Relaxed structures: BaZrIr

One point defect at a time was put into BaZrIr: Ir-on-Zr antisite; Ba vacancy; Zr interstitial. The perfect cell has 24 atoms. Its lattice was held, and the atoms relaxed.

BaZrIr (P4/nmm), relaxed in r2SCAN+rVV10:
{"group": "P4/nmm", "origin": 2, "cell": {"a": 4.69, "c": 7.492}, "sites": [["Ba", "2c", 0.25, 0.25, 0.3674], ["Ir", "2c", 0.25, 0.25, 0.8264], ["Zr", "2a", 0.25, 0.75, 0]]}

A neutral Ir-on-Zr antisite in BaZrIr (P4/nmm), 24-atom cell, relaxed in r2SCAN:
{"group": "I-4m2", "cell": {"a": 9.381, "c": 15.425}, "sites": [["Ba", "8i", 0, 0.247, 0.3277], ["Ba", "8i", 0, 0.2506, 0.8161], ["Ir", "2b", 0, 0, 0.5], ["Ir", "8i", 0, 0.2423, 0.5792], ["Ir", "8i", 0, 0.2511, 0.0833], ["Zr", "2a", 0, 0, 0], ["Zr", "4f", 0, 0.5, 0.5075], ["Zr", "8g", 0.2483, 0.2483, 0]]}

A neutral Ir-on-Zr antisite in BaZrIr (P4/nmm), 24-atom cell, relaxed in PBEsol:
{"group": "I-4m2", "cell": {"a": 9.324, "c": 14.839}, "sites": [["Ba", "8i", 0, 0.2439, 0.8235], ["Ba", "8i", 0, 0.2532, 0.3144], ["Ir", "2a", 0, 0, 0], ["Ir", "8i", 0, 0.2438, 0.0808], ["Ir", "8i", 0, 0.2499, 0.5867], ["Zr", "2b", 0, 0, 0.5], ["Zr", "4f", 0, 0.5, 0.0043], ["Zr", "8g", 0.2481, 0.2481, 0.5]]}

A neutral Ba vacancy in BaZrIr (P4/nmm), 24-atom cell, relaxed in r2SCAN:
{"group": "I4mm", "cell": {"a": 9.381, "c": 15.425}, "sites": [["Ba", "2a", 0, 0, 0.6903], ["Ba", "4b", 0, 0.5, 0.1786], ["Ba", "8c", 0.2302, 0.2302, 0.3128], ["Ir", "2a", 0, 0, 0.4191], ["Ir", "2a", 0, 0, 0.9121], ["Ir", "4b", 0, 0.5, 0.417], ["Ir", "8c", 0.2475, 0.2475, 0.5855], ["Zr", "8d", 0, 0.2477, 0.9999], ["Zr", "8d", 0, 0.2503, 0.5029]]}

A neutral Ba vacancy in BaZrIr (P4/nmm), 24-atom cell, relaxed in PBEsol:
{"group": "I4mm", "cell": {"a": 9.324, "c": 14.839}, "sites": [["Ba", "2a", 0, 0, 0.6917], ["Ba", "4b", 0, 0.5, 0.1814], ["Ba", "8c", 0.2303, 0.2303, 0.3112], ["Ir", "2a", 0, 0, 0.4169], ["Ir", "2a", 0, 0, 0.91], ["Ir", "4b", 0, 0.5, 0.4144], ["Ir", "8c", 0.2479, 0.2479, 0.5876], ["Zr", "8d", 0, 0.2477, 0], ["Zr", "8d", 0, 0.2505, 0.5029]]}

A neutral Zr interstitial in BaZrIr (P4/nmm), 24-atom cell, relaxed in r2SCAN:
{"group": "I-4m2", "cell": {"a": 9.381, "c": 15.425}, "sites": [["Ba", "8i", 0, 0.2065, 0.1811], ["Ba", "8i", 0, 0.2594, 0.6748], ["Ir", "8i", 0, 0.2548, 0.9197], ["Ir", "8i", 0, 0.2571, 0.4045], ["Zr", "2a", 0, 0, 0], ["Zr", "2b", 0, 0, 0.5], ["Zr", "2c", 0, 0.5, 0.25], ["Zr", "4f", 0, 0.5, 0.0138], ["Zr", "8g", 0.2473, 0.2473, 0.5]]}

A neutral Zr interstitial in BaZrIr (P4/nmm), 24-atom cell, relaxed in PBEsol:
{"group": "I-4m2", "cell": {"a": 9.324, "c": 14.839}, "sites": [["Ba", "8i", 0, 0.2067, 0.1818], ["Ba", "8i", 0, 0.2583, 0.6785], ["Ir", "8i", 0, 0.2543, 0.9168], ["Ir", "8i", 0, 0.2581, 0.4029], ["Zr", "2a", 0, 0, 0], ["Zr", "2b", 0, 0, 0.5], ["Zr", "2c", 0, 0.5, 0.25], ["Zr", "4f", 0, 0.5, 0.0115], ["Zr", "8g", 0.2471, 0.2471, 0.5]]}

A neutral Zr interstitial in BaZrIr (P4/nmm), 24-atom cell, relaxed in r2SCAN+rVV10:
{"group": "I-4m2", "cell": {"a": 9.381, "c": 14.984}, "sites": [["Ba", "8i", 0, 0.2058, 0.1825], ["Ba", "8i", 0, 0.2584, 0.6787], ["Ir", "8i", 0, 0.2542, 0.9172], ["Ir", "8i", 0, 0.2589, 0.403], ["Zr", "2a", 0, 0, 0], ["Zr", "2b", 0, 0, 0.5], ["Zr", "2c", 0, 0.5, 0.25], ["Zr", "4f", 0, 0.5, 0.0117], ["Zr", "8g", 0.2472, 0.2472, 0.5]]}
